Relaxed structures: MgAuB4

In MgAuB4, every Mg atom was replaced by Al or Hf. Each began in the structure of MgAuB4, and the atoms and the lattice relaxed within its symmetry.

MgAuB4 (P6/mmm), unstable to distortion according to a learned potential, relaxed in r2SCAN (VASP) (doubtful):
{"group": "P6/mmm", "cell": {"a": 3.08, "c": 7.269}, "sites": [["Au", "1a", 0, 0, 0], ["B", "4h", "1/3", "2/3", 0.269], ["Mg", "1b", 0, 0, 0.5]]}

MgAuB4 (P6/mmm), unstable to distortion according to a learned potential, relaxed in PBEsol (VASP):
{"group": "P6/mmm", "cell": {"a": 3.079, "c": 7.133}, "sites": [["Au", "1a", 0, 0, 0], ["B", "4h", "1/3", "2/3", 0.2638], ["Mg", "1b", 0, 0, 0.5]]}

MgAuB4 (P6/mmm), unstable to distortion according to a learned potential, relaxed in LDA (GPAW):
{"group": "P6/mmm", "cell": {"a": 3.054, "c": 7.103}, "sites": [["Au", "1a", 0, 0, 0], ["B", "4h", "1/3", "2/3", 0.2663], ["Mg", "1b", 0, 0, 0.5]]}

MgAuB4 (P6/mmm), unstable to distortion according to a learned potential, relaxed in mBEEF (VASP):
{"group": "P6/mmm", "cell": {"a": 3.077, "c": 7.1}, "sites": [["Au", "1a", 0, 0, 0], ["B", "4h", "1/3", "2/3", 0.2649], ["Mg", "1b", 0, 0, 0.5]]}

MgAuB4 (P6/mmm), unstable to distortion according to a learned potential, relaxed in MS2 (GPAW):
{"group": "P6/mmm", "cell": {"a": 3.069, "c": 7.227}, "sites": [["Au", "1a", 0, 0, 0], ["B", "4h", "1/3", "2/3", 0.2691], ["Mg", "1b", 0, 0, 0.5]]}

MgAuB4 (P6/mmm), unstable to distortion according to a learned potential, relaxed in HSE06 (VASP):
{"group": "P6/mmm", "cell": {"a": 3.066, "c": 7.317}, "sites": [["Au", "1a", 0, 0, 0], ["B", "4h", "1/3", "2/3", 0.2696], ["Mg", "1b", 0, 0, 0.5]]}

MgAuB4 (P6/mmm), unstable to distortion according to a learned potential, relaxed in WC (SIESTA):
{"group": "P6/mmm", "cell": {"a": 3.098, "c": 7.15}, "sites": [["Au", "1a", 0, 0, 0], ["B", "4h", "1/3", "2/3", 0.2628], ["Mg", "1b", 0, 0, 0.5]]}

AlAuB4 (P6/mmm), unstable to distortion according to a learned potential, relaxed in PBEsol (VASP):
{"group": "P6/mmm", "cell": {"a": 3.034, "c": 7.039}, "sites": [["Al", "1b", 0, 0, 0.5], ["Au", "1a", 0, 0, 0], ["B", "4h", "1/3", "2/3", 0.2831]]}

AlAuB4 (P6/mmm), unstable to distortion according to a learned potential, relaxed in LDA (GPAW):
{"group": "P6/mmm", "cell": {"a": 3.011, "c": 7.021}, "sites": [["Al", "1b", 0, 0, 0.5], ["Au", "1a", 0, 0, 0], ["B", "4h", "1/3", "2/3", 0.2848]]}

AlAuB4 (P6/mmm), unstable to distortion according to a learned potential, relaxed in mBEEF (VASP):
{"group": "P6/mmm", "cell": {"a": 3.024, "c": 7.066}, "sites": [["Al", "1b", 0, 0, 0.5], ["Au", "1a", 0, 0, 0], ["B", "4h", "1/3", "2/3", 0.2846]]}

AlAuB4 (P6/mmm), unstable to distortion according to a learned potential, relaxed in MS2 (GPAW):
{"group": "P6/mmm", "cell": {"a": 3.021, "c": 7.172}, "sites": [["Al", "1b", 0, 0, 0.5], ["Au", "1a", 0, 0, 0], ["B", "4h", "1/3", "2/3", 0.2859]]}

AlAuB4 (P6/mmm), unstable to distortion according to a learned potential, relaxed in HSE06 (VASP):
{"group": "P6/mmm", "cell": {"a": 3.028, "c": 7.152}, "sites": [["Al", "1b", 0, 0, 0.5], ["Au", "1a", 0, 0, 0], ["B", "4h", "1/3", "2/3", 0.2864]]}

AlAuB4 (P6/mmm), unstable to distortion according to a learned potential, relaxed in WC (SIESTA):
{"group": "P6/mmm", "cell": {"a": 3.051, "c": 7.028}, "sites": [["Al", "1b", 0, 0, 0.5], ["Au", "1a", 0, 0, 0], ["B", "4h", "1/3", "2/3", 0.2813]]}

HfAuB4 (P6/mmm), unstable to distortion according to a learned potential, relaxed in PBEsol (VASP):
{"group": "P6/mmm", "cell": {"a": 3.105, "c": 7.281}, "sites": [["Au", "1a", 0, 0, 0], ["B", "4h", "1/3", "2/3", 0.2684], ["Hf", "1b", 0, 0, 0.5]]}

HfAuB4 (P6/mmm), unstable to distortion according to a learned potential, relaxed in LDA (GPAW):
{"group": "P6/mmm", "cell": {"a": 3.081, "c": 7.277}, "sites": [["Au", "1a", 0, 0, 0], ["B", "4h", "1/3", "2/3", 0.2694], ["Hf", "1b", 0, 0, 0.5]]}

HfAuB4 (P6/mmm), unstable to distortion according to a learned potential, relaxed in mBEEF (VASP):
{"group": "P6/mmm", "cell": {"a": 3.087, "c": 7.352}, "sites": [["Au", "1a", 0, 0, 0], ["B", "4h", "1/3", "2/3", 0.2692], ["Hf", "1b", 0, 0, 0.5]]}

HfAuB4 (P6/mmm), unstable to distortion according to a learned potential, relaxed in MS2 (GPAW):
{"group": "P6/mmm", "cell": {"a": 3.081, "c": 7.481}, "sites": [["Au", "1a", 0, 0, 0], ["B", "4h", "1/3", "2/3", 0.2711], ["Hf", "1b", 0, 0, 0.5]]}

HfAuB4 (P6/mmm), unstable to distortion according to a learned potential, relaxed in HSE06 (VASP):
{"group": "P6/mmm", "cell": {"a": 3.109, "c": 7.402}, "sites": [["Au", "1a", 0, 0, 0], ["B", "4h", "1/3", "2/3", 0.2729], ["Hf", "1b", 0, 0, 0.5]]}

HfAuB4 (P6/mmm), unstable to distortion according to a learned potential, relaxed in WC (SIESTA):
{"group": "P6/mmm", "cell": {"a": 3.117, "c": 7.309}, "sites": [["Au", "1a", 0, 0, 0], ["B", "4h", "1/3", "2/3", 0.2698], ["Hf", "1b", 0, 0, 0.5]]}

AlAuB4 (P6/mmm), held on the lattice of MgAuB4, relaxed in r2SCAN (VASP) (doubtful):
{"group": "P6/mmm", "cell": {"a": 3.08, "c": 7.269}, "sites": [["Al", "1b", 0, 0, 0.5], ["Au", "1a", 0, 0, 0], ["B", "4h", "1/3", "2/3", 0.2895]]}

AlAuB4 (P6/mmm), held on the lattice of MgAuB4, relaxed in PBEsol (VASP):
{"group": "P6/mmm", "cell": {"a": 3.079, "c": 7.133}, "sites": [["Al", "1b", 0, 0, 0.5], ["Au", "1a", 0, 0, 0], ["B", "4h", "1/3", "2/3", 0.2833]]}

AlAuB4 (P6/mmm), held on the lattice of MgAuB4, relaxed in LDA (GPAW):
{"group": "P6/mmm", "cell": {"a": 3.054, "c": 7.103}, "sites": [["Al", "1b", 0, 0, 0.5], ["Au", "1a", 0, 0, 0], ["B", "4h", "1/3", "2/3", 0.2849]]}

AlAuB4 (P6/mmm), held on the lattice of MgAuB4, relaxed in mBEEF (VASP):
{"group": "P6/mmm", "cell": {"a": 3.077, "c": 7.1}, "sites": [["Al", "1b", 0, 0, 0.5], ["Au", "1a", 0, 0, 0], ["B", "4h", "1/3", "2/3", 0.2839]]}

AlAuB4 (P6/mmm), held on the lattice of MgAuB4, relaxed in MS2 (GPAW):
{"group": "P6/mmm", "cell": {"a": 3.069, "c": 7.226}, "sites": [["Al", "1b", 0, 0, 0.5], ["Au", "1a", 0, 0, 0], ["B", "4h", "1/3", "2/3", 0.2855]]}

AlAuB4 (P6/mmm), held on the lattice of MgAuB4, relaxed in HSE06 (VASP):
{"group": "P6/mmm", "cell": {"a": 3.069, "c": 7.287}, "sites": [["Al", "1b", 0, 0, 0.5], ["Au", "1a", 0, 0, 0], ["B", "4h", "1/3", "2/3", 0.2877]]}

AlAuB4 (P6/mmm), held on the lattice of MgAuB4, relaxed in WC (SIESTA):
{"group": "P6/mmm", "cell": {"a": 3.098, "c": 7.15}, "sites": [["Al", "1b", 0, 0, 0.5], ["Au", "1a", 0, 0, 0], ["B", "4h", "1/3", "2/3", 0.2819]]}
